Relaxed structures: MgLa2CoC

In MgLa2CoC, one Co atom in 6 was replaced by Al or Fe. All runs used one cell of 30 atoms, in which the atoms and the lattice relaxed.

MgLa2CoC (P4/mmm), relaxed in HSE12s:
{"group": "P4/mmm", "cell": {"a": 5.479, "c": 3.624}, "sites": [["C", "1d", 0.5, 0.5, 0.5], ["Co", "1c", 0.5, 0.5, 0], ["La", "2e", 0, 0.5, 0.5], ["Mg", "1a", 0, 0, 0]]}

Al substituting for Co in MgLa2CoC (P4/mmm), 1 in 6, relaxed in r2SCAN:
{"group": "I4/mmm", "cell": {"a": 7.731, "c": 22.309}, "sites": [["Al", "2a", 0, 0, 0], ["C", "4e", 0, 0, 0.0907], ["C", "4e", 0, 0, 0.2544], ["C", "4e", 0, 0, 0.418], ["Co", "2b", 0, 0, 0.5], ["Co", "4e", 0, 0, 0.1734], ["Co", "4e", 0, 0, 0.3352], ["La", "8f", 0.25, 0.25, 0.25], ["La", "16m", 0.2497, 0.2497, 0.0851], ["Mg", "4c", 0, 0.5, 0], ["Mg", "8g", 0, 0.5, 0.1675]]}

Al substituting for Co in MgLa2CoC (P4/mmm), 1 in 6, relaxed in PBEsol:
{"group": "I4/mmm", "cell": {"a": 7.595, "c": 22.238}, "sites": [["Al", "2a", 0, 0, 0], ["C", "4e", 0, 0, 0.0908], ["C", "4e", 0, 0, 0.2546], ["C", "4e", 0, 0, 0.418], ["Co", "2b", 0, 0, 0.5], ["Co", "4e", 0, 0, 0.1733], ["Co", "4e", 0, 0, 0.3354], ["La", "8f", 0.25, 0.25, 0.25], ["La", "16m", 0.25, 0.25, 0.0851], ["Mg", "4c", 0, 0.5, 0], ["Mg", "8g", 0, 0.5, 0.1674]]}

Al substituting for Co in MgLa2CoC (P4/mmm), 1 in 6, relaxed in r2SCAN+rVV10:
{"group": "I4/mmm", "cell": {"a": 7.698, "c": 22.26}, "sites": [["Al", "2a", 0, 0, 0], ["C", "4e", 0, 0, 0.0907], ["C", "4e", 0, 0, 0.2544], ["C", "4e", 0, 0, 0.418], ["Co", "2b", 0, 0, 0.5], ["Co", "4e", 0, 0, 0.1733], ["Co", "4e", 0, 0, 0.3352], ["La", "8f", 0.25, 0.25, 0.25], ["La", "16m", 0.2498, 0.2498, 0.0852], ["Mg", "4c", 0, 0.5, 0], ["Mg", "8g", 0, 0.5, 0.1676]]}

Al substituting for Co in MgLa2CoC (P4/mmm), 1 in 6, relaxed in HSE06:
{"group": "I4/mmm", "cell": {"a": 7.69, "c": 22.3}, "sites": [["Al", "2a", 0, 0, 0], ["C", "4e", 0, 0, 0.0919], ["C", "4e", 0, 0, 0.2553], ["C", "4e", 0, 0, 0.4183], ["Co", "2b", 0, 0, 0.5], ["Co", "4e", 0, 0, 0.1748], ["Co", "4e", 0, 0, 0.3356], ["La", "8f", 0.25, 0.25, 0.25], ["La", "16m", 0.2488, 0.2488, 0.0848], ["Mg", "4c", 0, 0.5, 0], ["Mg", "8g", 0, 0.5, 0.1674]]}

Al substituting for Co in MgLa2CoC (P4/mmm), 1 in 6, relaxed in HSE12s:
{"group": "I4/mmm", "cell": {"a": 7.725, "c": 22.193}, "sites": [["Al", "2a", 0, 0, 0], ["C", "4e", 0, 0, 0.0925], ["C", "4e", 0, 0, 0.2547], ["C", "4e", 0, 0, 0.4184], ["Co", "2b", 0, 0, 0.5], ["Co", "4e", 0, 0, 0.1745], ["Co", "4e", 0, 0, 0.3354], ["La", "8f", 0.25, 0.25, 0.25], ["La", "16m", 0.2499, 0.2499, 0.4151], ["Mg", "4c", 0, 0.5, 0], ["Mg", "8g", 0, 0.5, 0.1674]]}

Fe substituting for Co in MgLa2CoC (P4/mmm), 1 in 6, relaxed in r2SCAN:
{"group": "I4/mmm", "cell": {"a": 7.741, "c": 21.953}, "sites": [["C", "4e", 0, 0, 0.0832], ["C", "4e", 0, 0, 0.2506], ["C", "4e", 0, 0, 0.4168], ["Co", "2b", 0, 0, 0.5], ["Co", "4e", 0, 0, 0.1675], ["Co", "4e", 0, 0, 0.3337], ["Fe", "2a", 0, 0, 0], ["La", "8f", 0.25, 0.25, 0.25], ["La", "16m", 0.2489, 0.2489, 0.0832], ["Mg", "4c", 0, 0.5, 0], ["Mg", "8g", 0, 0.5, 0.1666]]}

Fe substituting for Co in MgLa2CoC (P4/mmm), 1 in 6, relaxed in PBEsol:
{"group": "I4/mmm", "cell": {"a": 7.605, "c": 21.888}, "sites": [["C", "4e", 0, 0, 0.0833], ["C", "4e", 0, 0, 0.2505], ["C", "4e", 0, 0, 0.4168], ["Co", "2b", 0, 0, 0.5], ["Co", "4e", 0, 0, 0.1674], ["Co", "4e", 0, 0, 0.3337], ["Fe", "2a", 0, 0, 0], ["La", "8f", 0.25, 0.25, 0.25], ["La", "16m", 0.2489, 0.2489, 0.0832], ["Mg", "4c", 0, 0.5, 0], ["Mg", "8g", 0, 0.5, 0.1666]]}

Fe substituting for Co in MgLa2CoC (P4/mmm), 1 in 6, relaxed in r2SCAN+rVV10:
{"group": "I4/mmm", "cell": {"a": 7.707, "c": 21.907}, "sites": [["C", "4e", 0, 0, 0.0832], ["C", "4e", 0, 0, 0.2506], ["C", "4e", 0, 0, 0.4168], ["Co", "2b", 0, 0, 0.5], ["Co", "4e", 0, 0, 0.1675], ["Co", "4e", 0, 0, 0.3337], ["Fe", "2a", 0, 0, 0], ["La", "8f", 0.25, 0.25, 0.25], ["La", "16m", 0.249, 0.249, 0.0832], ["Mg", "4c", 0, 0.5, 0], ["Mg", "8g", 0, 0.5, 0.1666]]}

Fe substituting for Co in MgLa2CoC (P4/mmm), 1 in 6, relaxed in HSE06:
{"group": "I4/mmm", "cell": {"a": 7.71, "c": 21.879}, "sites": [["C", "4e", 0, 0, 0.0829], ["C", "4e", 0, 0, 0.2507], ["C", "4e", 0, 0, 0.4168], ["Co", "2b", 0, 0, 0.5], ["Co", "4e", 0, 0, 0.1679], ["Co", "4e", 0, 0, 0.3337], ["Fe", "2a", 0, 0, 0], ["La", "8f", 0.25, 0.25, 0.25], ["La", "16m", 0.2487, 0.2487, 0.0829], ["Mg", "4c", 0, 0.5, 0], ["Mg", "8g", 0, 0.5, 0.1664]]}

Fe substituting for Co in MgLa2CoC (P4/mmm), 1 in 6, relaxed in HSE12s:
{"group": "I4/mmm", "cell": {"a": 7.744, "c": 21.775}, "sites": [["C", "4e", 0, 0, 0.0845], ["C", "4e", 0, 0, 0.2505], ["C", "4e", 0, 0, 0.4168], ["Co", "2b", 0, 0, 0.5], ["Co", "4e", 0, 0, 0.1671], ["Co", "4e", 0, 0, 0.3338], ["Fe", "2a", 0, 0, 0], ["La", "8f", 0.25, 0.25, 0.25], ["La", "16m", 0.2498, 0.2498, 0.0825], ["Mg", "4c", 0, 0.5, 0], ["Mg", "8g", 0, 0.5, 0.1661]]}
